Relaxed structures: MoN

One point defect at a time was put into MoN: N vacancy (site 2 of 2); Mo vacancy (site 2 of 2); H interstitial. The perfect cell has 32 atoms. Its lattice was held, and the atoms relaxed.

A neutral H interstitial in MoN (P63mc), 32-atom cell, relaxed in PBEsol (VASP):
{"group": "P3m1", "cell": {"a": 5.681, "c": 11.261}, "sites": [["H", "1b", "1/3", "2/3", 0.1938], ["Mo", "1a", 0, 0, 0.242], ["Mo", "1a", 0, 0, 0.4935], ["Mo", "1a", 0, 0, 0.7433], ["Mo", "1a", 0, 0, 0.9909], ["Mo", "3d", 0.0181, 0.509, 0.4983], ["Mo", "3d", 0.0205, 0.5103, 0.9961], ["Mo", "3d", 0.5087, 0.0175, 0.2477], ["Mo", "3d", 0.5098, 0.0197, 0.7466], ["N", "1b", "1/3", "2/3", 0.3702], ["N", "1b", "1/3", "2/3", 0.8615], ["N", "1c", "2/3", "1/3", 0.1119], ["N", "1c", "2/3", "1/3", 0.6137], ["N", "3d", 0.161, 0.322, 0.1183], ["N", "3d", 0.1663, 0.3325, 0.6239], ["N", "3d", 0.3346, 0.1673, 0.3736], ["N", "3d", 0.3351, 0.1676, 0.8725]]}
